Relaxed structures: Co4C2AsCl

In Co4C2AsCl, every Co atom was replaced by V, Mn or Fe. Each began in the structure of Co4C2AsCl, and the atoms and the lattice relaxed within its symmetry.

V4C2AsCl (P-6m2), relaxed in PBEsol (Quantum ESPRESSO):
{"group": "P-6m2", "cell": {"a": 3.058, "c": 11.525}, "sites": [["As", "1d", "1/3", "2/3", 0.5], ["C", "2g", 0, 0, 0.2519], ["Cl", "1e", "2/3", "1/3", 0], ["V", "2h", "1/3", "2/3", 0.1692], ["V", "2i", "2/3", "1/3", 0.3448]]}

Mn4C2AsCl (P-6m2), spin-polarized, unstable to distortion according to a learned potential, relaxed in PBEsol (Quantum ESPRESSO):
{"group": "P-6m2", "cell": {"a": 3.048, "c": 11.185}, "sites": [["As", "1d", "1/3", "2/3", 0.5], ["C", "2g", 0, 0, 0.2532], ["Cl", "1e", "2/3", "1/3", 0], ["Mn", "2h", "1/3", "2/3", 0.1748], ["Mn", "2i", "2/3", "1/3", 0.3413]]}

Fe4C2AsCl (P-6m2), spin-polarized, unstable to distortion according to a learned potential, relaxed in PBEsol (Quantum ESPRESSO):
{"group": "P-6m2", "cell": {"a": 2.987, "c": 11.098}, "sites": [["As", "1d", "1/3", "2/3", 0.5], ["C", "2g", 0, 0, 0.2501], ["Cl", "1e", "2/3", "1/3", 0], ["Fe", "2h", "1/3", "2/3", 0.1767], ["Fe", "2i", "2/3", "1/3", 0.3373]]}

V4C2AsCl (P-6m2), held on the lattice of Co4C2AsCl, relaxed in r2SCAN (VASP):
{"group": "P-6m2", "cell": {"a": 3.011, "c": 10.974}, "sites": [["As", "1d", "1/3", "2/3", 0.5], ["C", "2g", 0, 0, 0.2489], ["Cl", "1e", "2/3", "1/3", 0], ["V", "2h", "1/3", "2/3", 0.1636], ["V", "2i", "2/3", "1/3", 0.3448]]}

V4C2AsCl (P-6m2), held on the lattice of Co4C2AsCl, relaxed in PBEsol (Quantum ESPRESSO):
{"group": "P-6m2", "cell": {"a": 2.981, "c": 10.973}, "sites": [["As", "1d", "1/3", "2/3", 0.5], ["C", "2g", 0, 0, 0.2483], ["Cl", "1e", "2/3", "1/3", 0], ["V", "2h", "1/3", "2/3", 0.1606], ["V", "2i", "2/3", "1/3", 0.3428]]}
